Relaxed structures: Hf2Zr2AuCu

Films of Hf2Zr2AuCu with (100) faces were cut to different thicknesses. Each has the bulk's composition, and bare surfaces. Indices refer to the conventional cell of the ordered crystal (C2/m). The in-plane lattice was held at the bulk's, and all atoms relaxed.

The (100) surface of Hf2Zr2AuCu (C2/m), 5.6 Å film, relaxed in PBEsol (GPAW):
6
Lattice="3.2114 0 0 0 6.4287 0 0 0 16.5741" pbc="T T F"
Zr 0 6.383 6.585
Hf 0 3.345 6.682
Au 1.606 1.639 8.287
Cu 1.606 4.853 8.287
Hf 0 6.361 9.892
Zr 0 3.323 9.99

The (100) surface of Hf2Zr2AuCu (C2/m), 11.2 Å film, relaxed in PBEsol (GPAW):
12
Lattice="3.2114 0 0 0 6.4287 0 0 0 22.1918" pbc="T T F"
Zr 0 6.38 6.442
Hf 0 3.362 6.822
Cu 1.606 5.08 8.235
Au 1.606 1.476 8.27
Zr 0 3.322 9.997
Hf 0 6.416 10.126
Hf 1.606 1.715 12.065
Zr 1.606 4.808 12.195
Au 0 0.226 13.921
Cu 0 3.051 13.957
Hf 1.606 4.769 15.37
Zr 1.606 1.751 15.75

The (100) surface of Hf2Zr2AuCu (C2/m), 16.9 Å film, relaxed in PBEsol (GPAW):
18
Lattice="3.2114 0 0 0 6.4287 0 0 0 27.8096" pbc="T T F"
Zr 0 6.286 6.441
Hf 0 3.344 6.789
Au 1.606 1.463 8.188
Cu 1.606 5.036 8.292
Zr 0 3.284 10.009
Hf 0 0.027 10.113
Hf 1.606 1.712 12.126
Zr 1.606 4.829 12.121
Au 0 0.063 13.905
Cu 0 3.278 13.905
Zr 1.606 1.726 15.688
Hf 1.606 4.843 15.683
Hf 0 0.1 17.697
Zr 0 3.271 17.801
Cu 1.606 1.519 19.517
Au 1.606 5.092 19.622
Hf 0 3.211 21.021
Zr 0 0.269 21.369

The (100) surface of Hf2Zr2AuCu (C2/m), 22.5 Å film, relaxed in PBEsol (GPAW):
24
Lattice="3.2114 0 0 0 6.4287 0 0 0 33.4273" pbc="T T F"
Zr 0 6.304 6.431
Hf 0 3.357 6.804
Au 1.606 1.462 8.184
Cu 1.606 5.07 8.282
Zr 0 3.301 9.985
Hf 0 0.04 10.124
Hf 1.606 1.743 12.118
Zr 1.606 4.822 12.119
Au 0 0.08 13.831
Cu 0 3.284 13.957
Zr 1.606 1.698 15.687
Hf 1.606 4.883 15.675
Zr 0 3.281 17.74
Hf 0 0.097 17.752
Cu 1.606 1.696 19.47
Au 1.606 4.9 19.596
Zr 0 0.158 21.308
Hf 0 3.236 21.31
Hf 1.606 4.94 23.303
Zr 1.606 1.679 23.442
Cu 0 6.338 25.145
Au 0 3.517 25.244
Hf 1.606 1.622 26.624
Zr 1.606 5.104 26.996
